Crystal record: Pr2RhNi2Ga9 (Cmcm)

The starting structure is that of Ce2Rh3Ga9 (Cmcm), with Ce replaced by Pr, and the Rh on one of its sites replaced by Ni.

VASP relaxed the atoms and the lattice in PBE, with PBE PAW potentials (Ni_pv, Ga_d, Rh_pv, Pr_3), a 520 eV cutoff, Gaussian smearing of 0.1 eV and 4×4×3 k-points along the computed cell's own vectors. The spins are collinear and spin–orbit coupling is left out, so no moment has an orbital part. An atom's moment is the part within a sphere round it, so the atoms' moments needn't add up to the cell's.

Computing times, on virtual CPUs of a shared Intel Xeon server
Method | k-points | Work | Runs | Total CPU time
PBE (VASP) | 4×4×3 | 1 cell of 28 atoms, relaxed | 4 | 9.5 h
A total includes any relaxation, mostly from another method's geometry, and further runs for band edges, spin states, other properties or references, whose cells and meshes can differ.

The 4f electrons of Pr are frozen in the core, as in Pr³⁺, so no computed moment includes theirs. By Hund's rules the free ion has 3.2 μB, from spin and orbit together, and a crystal's field can lower that. The PBE formation energy is against the pure elements, each relaxed by the same method, and has no fitted corrections. In a test on known compounds, such values lay typically 0.05 eV per atom from measured enthalpies, and over 0.18 in one case of ten. It doesn't show whether the crystal is stable against other compounds.

The crystal is orthorhombic, Cmcm (No. 63), with a = 13.090 Å, b = 7.618 Å, c = 9.616 Å. These and the sites are of the conventional cell, and the computed one has 28 atoms.

Element | Site | Position | Spin moment in PBE, without the 4f electrons of Pr (μB)
Ni | 8e | 0.3305, 0, 0 | 0.00
Ga | 4c | 0, 0.1350, 1/4 | 0.00
Ga | 16h | 0.1680, 0.1709, 0.0724 | 0.00
Ga | 8f | 0, 0.6611, 0.0570 | 0.00
Ga | 8g | 0.1046, 0.4449, 1/4 | 0.00
Rh | 4a | 0, 0, 0 | 0.00
Pr | 8g | 0.3365, 0.3342, 1/4 | 0.00

Property | Method and value
Net spin moment of the 28-atom cell, without the 4f electrons of Pr | PBE gives 0.00 μB
Formation energy | PBE gives −0.563 eV/atom
Volume | PBE gives 17.12 Å³ per atom

In PBE the state given has no atom with a moment of 0.1 μB or more, and no gap or one of under 0.1 eV. Its spins started with sizes of 1.5 μB on Ni. The crystal was first relaxed from a start with parallel spins, and two other patterns of signs were then tried at that geometry. Both ended with much the same moments as the first. An order that wasn't tried may lie lower. The relaxation kept the symmetry of the atoms and their starting spins. Any distortions of under 0.02 Å were then averaged out.